Trigonal AgAu2CuIn2 from first principles

This crystal was modelled from NiAu2CuIn2 (P3m1; itself made from Cu2In by substitution) by replacing Ni by Ag.

Quantum ESPRESSO relaxed the cell in PBEsol, with GBRV 1.5 ultrasoft PBEsol pseudopotentials, cutoffs of 50 Ry for the orbitals and 400 Ry for the density, and Gaussian smearing of 0.1 eV. That geometry also served for the hybrid HSE06 (VASP). A copy was also relaxed with the machine-learned potential PET-OMat-S.

Computing times, on virtual CPUs of a shared Intel Xeon server
Method | k-points | One run
PBEsol (Quantum ESPRESSO) | 10×10×7 | 2 min on 8 CPUs
r2SCAN (GPAW) | 10×10×7 | not given
OFR2 (VASP) | 10×10×7 | not given
HSE06 (VASP) | 8×8×6 | not given
sX-LDA (VASP) | 8×8×6 | not given
PET-OMat-S | n/a | under 1 s on 1 CPU
One run is the wall time to compute the 6-atom cell from scratch, at fixed geometry with those k-points, plus any analysis of its bands, orbitals and charges, which differs between methods. HSE06 (VASP) takes its exact exchange from every second k-point along each axis. sX-LDA (VASP) takes its exact exchange from every second k-point along each axis.

A machine-learned potential finds that this structure, once disturbed, distorts and gains at least 45 meV per atom. HSE06 tends to make a metal's bands too wide and its moments too large, so a GGA is often nearer to measurement. The density of states is a broadened average over interpolated bands, and can be 20% or more from the value at the Fermi level itself.

Formation energy (eV/atom): PBEsol gives −0.032, PET-OMat-S gives −0.025
Volume per atom (Å³): PBEsol gives 17.46, PET-OMat-S gives 18.56
Density of states at E_F (states/eV per atom): PBEsol gives 0.26, HSE06 gives 0.19

It has no band gap in PBEsol. It has none in HSE06 or sX-LDA either.

At 0 K, PET-OMat-S finds almost no stiffness against one strain.

The crystal is trigonal (P3m1). Its primitive cell in extended XYZ format, in Å:
6
Lattice="4.6313 0 0 -2.3156 4.0108 0 0 0 5.6385" pbc="T T T"
Ag 0 2.674 4.57
Cu 0 0 2.851
In 2.316 1.337 3.868
In 0 2.674 1.771
Au 0 0 5.607
Au 2.316 1.337 1.068